Magnetic moments of Sr2Mn3P4 (Ibam)

The starting structure is that of Ba2Cu3P4 (Ibam), with Cu replaced by Mn, and Ba replaced by Sr.

Method
VASP relaxed the atoms and the lattice in PBE, with PBE PAW potentials (P, Mn_pv, Sr_sv), a 520 eV cutoff, Gaussian smearing of 0.1 eV and 5×5×5 k-points along the computed cell's own vectors. The spins are collinear and spin–orbit coupling is left out, so no moment has an orbital part. An atom's moment is the part within a sphere round it, so the atoms' moments needn't add up to the cell's. In a test, such moments on V to Ni lay typically 0.2 to 0.4 μB from measured ordered moments. In a test, a search of spin orders like the one below ended with antiparallel spins for three in four known antiferromagnets, and with parallel ones for seven in eight ferromagnets.

Computing times, on virtual CPUs of a shared Intel Xeon server
Method | k-points | Work | Runs | Total CPU time
PBE (VASP) | 5×5×5 | 1 cell of 18 atoms, relaxed | 5 | 14 h
A total includes any relaxation, mostly from another method's geometry, and further runs for band edges, spin states, other properties or references, whose cells and meshes can differ.

The atoms moved far, or the cell changed much in shape, as it relaxed. So its bonds may not be those of the starting structure. The PBE formation energy is against the pure elements, each relaxed by the same method, and has no fitted corrections. In a test on known compounds, such values lay typically 0.05 eV per atom from measured enthalpies, and over 0.18 in one case of ten. It doesn't show whether the crystal is stable against other compounds.

Structure
The crystal is orthorhombic (Ibam). Its 18-atom cell in POSCAR format:
Sr2Mn3P4
1.0
-5.5466 5.6541 2.7003
5.5466 -5.6541 2.7003
5.5466 5.6541 -2.7003
P Mn Sr
8 6 4
Direct
0.8804 0.3865 0.2669
0.1196 0.6135 0.7331
0.6196 0.8865 0.5062
0.3804 0.1135 0.4938
0.6407 0.5903 0.231
0.3593 0.4097 0.769
0.1407 0.9097 0.0504
0.8593 0.0903 0.9496
0.25 0.75 0.5
0.75 0.25 0.5
0.9844 0.25 0.7344
0.5156 0.25 0.2656
0.4844 0.75 0.7344
0.0156 0.75 0.2656
0.1187 0.231 0.3497
0.8813 0.769 0.6503
0.3813 0.731 0.1123
0.6187 0.269 0.8877

Spin moments in μB, in the same order of atoms:
PBE: −0.08 −0.08 −0.08 −0.08 −0.05 −0.05 −0.05 −0.05 1.78 1.78 0.91 0.91 0.91 0.91 0.00 0.00 0.00 0.00

Results
Property | Method and value
Net spin moment of the 18-atom cell | PBE gives 6.64 μB
Formation energy | PBE gives −0.742 eV/atom
Volume | PBE gives 18.82 Å³ per atom

In PBE the state given has parallel spins, and no gap or one of under 0.1 eV. Its spins started with sizes of 4 μB on Mn. The crystal was first relaxed from a start with parallel spins, and two other patterns of signs were then tried at that geometry. The first state is the one given. The nearest other had antiparallel spins that don't cancel, with a net moment of 4.41 μB for this cell, and lay 19 meV per atom of Mn above it. An order that wasn't tried may lie lower. The relaxation kept the symmetry of the atoms and their starting spins. Any distortions of under 0.02 Å were then averaged out.